Crystal record: MgCoIr3O8 (P63mc)

The starting structure is that of Mg2Mo3O8 (P63mc), with the Mg on one of its sites replaced by Co, and Mo replaced by Ir.

Method
VASP relaxed the atoms and the lattice in PBE+U, with PBE PAW potentials (O, Mg, Co, Ir), a 520 eV cutoff, Gaussian smearing of 0.05 eV, U = 3.32 eV on Co d and 4×4×3 k-points along the computed cell's own vectors. r2SCAN was run once at that geometry, with no U, from the same starting spins. The spins are collinear and spin–orbit coupling is left out, so no moment has an orbital part. An atom's moment is the part within a sphere round it, so the atoms' moments needn't add up to the cell's. In a test, such moments on V to Ni lay typically 0.2 to 0.4 μB from measured ordered moments. In a test, a search of spin orders like the one below ended with antiparallel spins for three in four known antiferromagnets, and with parallel ones for seven in eight ferromagnets.

Computing times, on virtual CPUs of a shared Intel Xeon server
Method | k-points | Work | Runs | Total CPU time
PBE+U (VASP) | 4×4×3 | 1 cell of 26 atoms, relaxed | 7 | 5.3 h
r2SCAN (VASP) | 4×4×3 | 1 cell of 26 atoms, fixed geometry | 1 | 3.7 h
A total includes any relaxation, mostly from another method's geometry, and further runs for band edges, spin states, other properties or references, whose cells and meshes can differ.

In a metal, r2SCAN tends to overstate moments. The PBE+U formation energy is against the pure elements, each relaxed by the same method but with no U on Co. It includes the fitted corrections of Wang et al. (2021) that the Materials Project uses: −0.687 eV for each O and −1.638 eV for each Co. In a test on known compounds, such values lay typically 0.05 eV per atom from measured enthalpies, and over 0.18 in one case of ten. It doesn't show whether the crystal is stable against other compounds.

Structure
The crystal is hexagonal (P63mc). Its 26-atom cell in POSCAR format:
MgCoIr3O8
1.0
6.1809 0 0
-3.0904 5.3528 0
0 0 9.2299
O Mg Co Ir
16 2 2 6
Direct
0 0 0.6489
0 0 0.1489
0.3333 0.6667 0.8656
0.6667 0.3333 0.3656
0.4829 0.5171 0.6311
0.0343 0.5171 0.6311
0.4829 0.9657 0.6311
0.5171 0.4829 0.1311
0.9657 0.4829 0.1311
0.5171 0.0343 0.1311
0.1617 0.8383 0.3569
0.6767 0.8383 0.3569
0.1617 0.3233 0.3569
0.8383 0.1617 0.8569
0.3233 0.1617 0.8569
0.8383 0.6767 0.8569
0.3333 0.6667 0.4734
0.6667 0.3333 0.9734
0.3333 0.6667 0.0817
0.6667 0.3333 0.5817
0.1646 0.8354 0.7568
0.6707 0.8354 0.7568
0.1646 0.3293 0.7568
0.8354 0.1646 0.2568
0.3293 0.1646 0.2568
0.8354 0.6707 0.2568

Spin moments in μB, in the same order of atoms:
PBE+U: −0.03 −0.03 0.01 0.01 0.01 0.01 0.01 0.01 0.01 0.01 −0.03 −0.03 −0.03 −0.03 −0.03 −0.03 0.00 0.00 2.66 2.66 −0.15 −0.15 −0.15 −0.15 −0.15 −0.15
r2SCAN: −0.04 −0.04 0.02 0.02 0.02 0.02 0.02 0.02 0.02 0.02 −0.04 −0.04 −0.04 −0.04 −0.04 −0.04 0.00 0.00 2.57 2.57 −0.18 −0.18 −0.18 −0.18 −0.18 −0.18

Results
Property | Method and value
Net spin moment of the 26-atom cell | PBE+U gives 4.37 μB, r2SCAN gives 4.02 μB
Formation energy | PBE+U gives −1.448 eV/atom
Volume | PBE+U gives 11.75 Å³ per atom

In PBE+U the state given has parallel spins, and no gap or one of under 0.1 eV. Its spins started with sizes of 4 μB on Co and 1 μB on Ir. The crystal was first relaxed from a start with parallel spins, and one other pattern of signs was then tried at that geometry. The first state is the one given. The other had antiparallel spins that cancel, and lay 12 meV per atom of Co above it. An order that wasn't tried may lie lower. The relaxation kept the symmetry of the atoms and their starting spins. Any distortions of under 0.02 Å were then averaged out.